Relaxed structures: Ti5Si

In Ti5Si, every Ti atom was replaced by V, Mn or Ta. Each began in the structure of Ti5Si, and the atoms and the lattice relaxed within its symmetry.

Ti5Si (R32), relaxed in PBEsol (our DFT code):
{"group": "R32", "cell": {"a": 4.979, "c": 13.197}, "sites": [["Si", "3b", 0, 0, 0.5], ["Ti", "6c", 0, 0, 0.1512], ["Ti", "9d", 0, 0.6046, 0]]}

Ti5Si (R32), relaxed in WC (GPAW):
{"group": "R32", "cell": {"a": 4.985, "c": 13.196}, "sites": [["Si", "3b", 0, 0, 0.5], ["Ti", "6c", 0, 0, 0.1504], ["Ti", "9d", 0, 0.6038, 0]]}

Ti5Si (R32), relaxed in TM (VASP):
{"group": "R32", "cell": {"a": 5.022, "c": 13.24}, "sites": [["Si", "3b", 0, 0, 0.5], ["Ti", "6c", 0, 0, 0.151], ["Ti", "9d", 0, 0.6049, 0]]}

Ti5Si (R32), relaxed in HISS (our DFT code):
{"group": "R32", "cell": {"a": 5.016, "c": 13.156}, "sites": [["Si", "3b", 0, 0, 0.5], ["Ti", "6c", 0, 0, 0.1516], ["Ti", "9d", 0, 0.6025, 0]]}

Ti5Si (R32), relaxed in optB88-vdW (SIESTA):
{"group": "R32", "cell": {"a": 5.036, "c": 13.32}, "sites": [["Si", "3b", 0, 0, 0.5], ["Ti", "6c", 0, 0, 0.1512], ["Ti", "9d", 0, 0.6054, 0]]}

V5Si (R-3m), relaxed in r2SCAN (our DFT code):
{"group": "R-3m", "cell": {"a": 4.715, "c": 12.428}, "sites": [["Si", "3b", 0, 0, 0.5], ["V", "6c", 0, 0, 0.1268], ["V", "9e", 0, 0.5, 0]]}

V5Si (R-3m), relaxed in TM (VASP):
{"group": "R-3m", "cell": {"a": 4.741, "c": 12.343}, "sites": [["Si", "3b", 0, 0, 0.5], ["V", "6c", 0, 0, 0.1269], ["V", "9e", 0, 0.5, 0]]}

V5Si (R-3m), relaxed in HSE06 (our DFT code):
{"group": "R-3m", "cell": {"a": 4.659, "c": 12.476}, "sites": [["Si", "3b", 0, 0, 0.5], ["V", "6c", 0, 0, 0.1268], ["V", "9e", 0, 0.5, 0]]}

V5Si (R-3m), relaxed in HISS (our DFT code):
{"group": "R-3m", "cell": {"a": 4.625, "c": 12.512}, "sites": [["Si", "3b", 0, 0, 0.5], ["V", "6c", 0, 0, 0.1272], ["V", "9e", 0, 0.5, 0]]}

Mn5Si (R32), spin-polarized, relaxed in WC (GPAW):
{"group": "R32", "cell": {"a": 4.259, "c": 12.234}, "sites": [["Mn", "6c", 0, 0, 0.1625], ["Mn", "9d", 0, 0.6639, 0], ["Si", "3b", 0, 0, 0.5]]}

Mn5Si (R32), spin-polarized, relaxed in r2SCAN (our DFT code) (doubtful):
{"group": "R32", "cell": {"a": 4.731, "c": 12.897}, "sites": [["Mn", "6c", 0, 0, 0.1623], ["Mn", "9d", 0, 0.6421, 0], ["Si", "3b", 0, 0, 0.5]]}

Mn5Si (R32), spin-polarized, relaxed in TM (VASP) (doubtful):
{"group": "R32", "cell": {"a": 4.272, "c": 12.265}, "sites": [["Mn", "6c", 0, 0, 0.1631], ["Mn", "9d", 0, 0.6621, 0], ["Si", "3b", 0, 0, 0.5]]}

Mn5Si (R32), spin-polarized, relaxed in HISS (our DFT code) (doubtful):
{"group": "R32", "cell": {"a": 5.024, "c": 13.813}, "sites": [["Mn", "6c", 0, 0, 0.1642], ["Mn", "9d", 0, 0.6513, 0], ["Si", "3b", 0, 0, 0.5]]}

Ta5Si (R-3m), unstable to distortion according to a learned potential, relaxed in PBEsol (our DFT code):
{"group": "R-3m", "cell": {"a": 5.32, "c": 12.726}, "sites": [["Si", "3b", 0, 0, 0.5], ["Ta", "6c", 0, 0, 0.1259], ["Ta", "9e", 0, 0.5, 0]]}

Ta5Si (R-3m), unstable to distortion according to a learned potential, relaxed in TM (VASP):
{"group": "R-3m", "cell": {"a": 5.367, "c": 12.648}, "sites": [["Si", "3b", 0, 0, 0.5], ["Ta", "6c", 0, 0, 0.1256], ["Ta", "9e", 0, 0.5, 0]]}

Ta5Si (R-3m), unstable to distortion according to a learned potential, relaxed in HISS (our DFT code):
{"group": "R-3m", "cell": {"a": 5.443, "c": 12.415}, "sites": [["Si", "3b", 0, 0, 0.5], ["Ta", "6c", 0, 0, 0.1232], ["Ta", "9e", 0, 0.5, 0]]}

V5Si (R-3m), held on the lattice of Ti5Si, relaxed in PBEsol (our DFT code):
{"group": "R-3m", "cell": {"a": 4.979, "c": 13.197}, "sites": [["Si", "3b", 0, 0, 0.5], ["V", "6c", 0, 0, 0.1253], ["V", "9e", 0, 0.5, 0]]}

V5Si (R-3m), held on the lattice of Ti5Si, relaxed in r2SCAN (our DFT code):
{"group": "R-3m", "cell": {"a": 5.033, "c": 13.268}, "sites": [["Si", "3b", 0, 0, 0.5], ["V", "6c", 0, 0, 0.1263], ["V", "9e", 0, 0.5, 0]]}

V5Si (R-3m), held on the lattice of Ti5Si, relaxed in TM (VASP):
{"group": "R-3m", "cell": {"a": 5.021, "c": 13.244}, "sites": [["Si", "3b", 0, 0, 0.5], ["V", "6c", 0, 0, 0.1267], ["V", "9e", 0, 0.5, 0]]}

V5Si (R-3m), held on the lattice of Ti5Si, relaxed in HSE06 (our DFT code):
{"group": "R-3m", "cell": {"a": 5.03, "c": 13.206}, "sites": [["Si", "3b", 0, 0, 0.5], ["V", "6c", 0, 0, 0.1332], ["V", "9e", 0, 0.5, 0]]}

V5Si (R-3m), held on the lattice of Ti5Si, relaxed in HISS (our DFT code):
{"group": "R-3m", "cell": {"a": 5.016, "c": 13.153}, "sites": [["Si", "3b", 0, 0, 0.5], ["V", "6c", 0, 0, 0.1315], ["V", "9e", 0, 0.5, 0]]}
